Relaxed structures: La2HfZrO7

One point defect at a time was put into La2HfZrO7: La vacancy (site 2 of 2); Hf vacancy. The perfect cell has 44 atoms. Its lattice was held, and the atoms relaxed.

La2HfZrO7 (Imma), relaxed in r2SCAN:
{"group": "Imma", "cell": {"a": 7.63, "b": 7.636, "c": 10.795}, "sites": [["Hf", "4b", 0, 0, 0.5], ["La", "4a", 0, 0, 0], ["La", "4c", 0.25, 0.25, 0.25], ["O", "4e", 0, 0.25, 0.1252], ["O", "4e", 0, 0.25, 0.4212], ["O", "4e", 0, 0.25, 0.8327], ["O", "16j", 0.2049, 0.0433, 0.625], ["Zr", "4d", 0.25, 0.25, 0.75]]}

La2HfZrO7 (Imma), relaxed in PBEsol:
{"group": "Imma", "cell": {"a": 7.578, "b": 7.587, "c": 10.723}, "sites": [["Hf", "4b", 0, 0, 0.5], ["La", "4a", 0, 0, 0], ["La", "4c", 0.25, 0.25, 0.25], ["O", "4e", 0, 0.25, 0.1251], ["O", "4e", 0, 0.25, 0.4196], ["O", "4e", 0, 0.25, 0.8338], ["O", "16j", 0.2064, 0.0422, 0.625], ["Zr", "4d", 0.25, 0.25, 0.75]]}

A neutral La vacancy (site 2 of 2) in La2HfZrO7 (Imma), 44-atom cell, spin-polarized, relaxed in r2SCAN:
{"group": "P2/m", "cell": {"a": 7.636, "b": 7.63, "c": 10.795, "beta": 90.0}, "sites": [["Hf", "1b", 0, 0.5, 0], ["Hf", "1c", 0, 0, 0.5], ["Hf", "1e", 0.5, 0.5, 0], ["Hf", "1g", 0.5, 0, 0.5], ["La", "1a", 0, 0, 0], ["La", "1d", 0.5, 0, 0], ["La", "1f", 0, 0.5, 0.5], ["La", "4o", 0.2617, 0.2501, 0.7446], ["O", "2m", 0.2442, 0, 0.1566], ["O", "2m", 0.2507, 0, 0.5792], ["O", "2m", 0.2519, 0, 0.8694], ["O", "2n", 0.2313, 0.5, 0.6199], ["O", "2n", 0.2326, 0.5, 0.3119], ["O", "2n", 0.2513, 0.5, 0.9216], ["O", "4o", 0.0361, 0.2933, 0.1236], ["O", "4o", 0.0427, 0.2022, 0.3744], ["O", "4o", 0.4477, 0.1831, 0.3654], ["O", "4o", 0.4561, 0.2944, 0.1245], ["Zr", "4o", 0.2418, 0.2476, 0.2455]]}

A neutral La vacancy (site 2 of 2) in La2HfZrO7 (Imma), 44-atom cell, spin-polarized, relaxed in PBEsol:
{"group": "P2/m", "cell": {"a": 7.587, "b": 7.578, "c": 10.723, "beta": 90.0}, "sites": [["Hf", "1b", 0, 0.5, 0], ["Hf", "1c", 0, 0, 0.5], ["Hf", "1e", 0.5, 0.5, 0], ["Hf", "1g", 0.5, 0, 0.5], ["La", "1a", 0, 0, 0], ["La", "1d", 0.5, 0, 0], ["La", "1f", 0, 0.5, 0.5], ["La", "4o", 0.2633, 0.2509, 0.7428], ["O", "2m", 0.245, 0, 0.1557], ["O", "2m", 0.2505, 0, 0.58], ["O", "2m", 0.2523, 0, 0.8707], ["O", "2n", 0.2286, 0.5, 0.3104], ["O", "2n", 0.2308, 0.5, 0.628], ["O", "2n", 0.2512, 0.5, 0.9214], ["O", "4o", 0.036, 0.2912, 0.123], ["O", "4o", 0.0421, 0.203, 0.3747], ["O", "4o", 0.4488, 0.1858, 0.3658], ["O", "4o", 0.4568, 0.2934, 0.1243], ["Zr", "4o", 0.2446, 0.2476, 0.2476]]}

A neutral Hf vacancy in La2HfZrO7 (Imma), 44-atom cell, spin-polarized, relaxed in r2SCAN:
{"group": "P2/m", "cell": {"a": 7.636, "b": 7.63, "c": 10.795, "beta": 90.0}, "sites": [["Hf", "1b", 0, 0.5, 0], ["Hf", "1e", 0.5, 0.5, 0], ["Hf", "1g", 0.5, 0, 0.5], ["La", "1a", 0, 0, 0], ["La", "1d", 0.5, 0, 0], ["La", "1f", 0, 0.5, 0.5], ["La", "1h", 0.5, 0.5, 0.5], ["La", "4o", 0.254, 0.2461, 0.7477], ["O", "2m", 0.2477, 0, 0.1695], ["O", "2m", 0.2515, 0, 0.8805], ["O", "2m", 0.2698, 0, 0.6057], ["O", "2n", 0.2411, 0.5, 0.3287], ["O", "2n", 0.2513, 0.5, 0.9253], ["O", "2n", 0.2568, 0.5, 0.6255], ["O", "4o", 0.0227, 0.2297, 0.3684], ["O", "4o", 0.0419, 0.2945, 0.125], ["O", "4o", 0.4417, 0.2066, 0.3796], ["O", "4o", 0.4522, 0.2953, 0.125], ["Zr", "4o", 0.2508, 0.2488, 0.2477]]}

A neutral Hf vacancy in La2HfZrO7 (Imma), 44-atom cell, spin-polarized, relaxed in PBEsol:
{"group": "P2/m", "cell": {"a": 7.587, "b": 7.578, "c": 10.723, "beta": 90.0}, "sites": [["Hf", "1b", 0, 0.5, 0], ["Hf", "1e", 0.5, 0.5, 0], ["Hf", "1g", 0.5, 0, 0.5], ["La", "1a", 0, 0, 0], ["La", "1d", 0.5, 0, 0], ["La", "1f", 0, 0.5, 0.5], ["La", "1h", 0.5, 0.5, 0.5], ["La", "4o", 0.251, 0.2494, 0.7496], ["O", "2m", 0.2464, 0, 0.1686], ["O", "2m", 0.2508, 0, 0.8795], ["O", "2m", 0.2675, 0, 0.6048], ["O", "2n", 0.2505, 0.5, 0.9218], ["O", "2n", 0.252, 0.5, 0.3312], ["O", "2n", 0.2585, 0.5, 0.6256], ["O", "4o", 0.0219, 0.2346, 0.3667], ["O", "4o", 0.0409, 0.2929, 0.1237], ["O", "4o", 0.4467, 0.205, 0.3782], ["O", "4o", 0.4509, 0.2944, 0.1247], ["Zr", "4o", 0.2464, 0.2477, 0.2507]]}
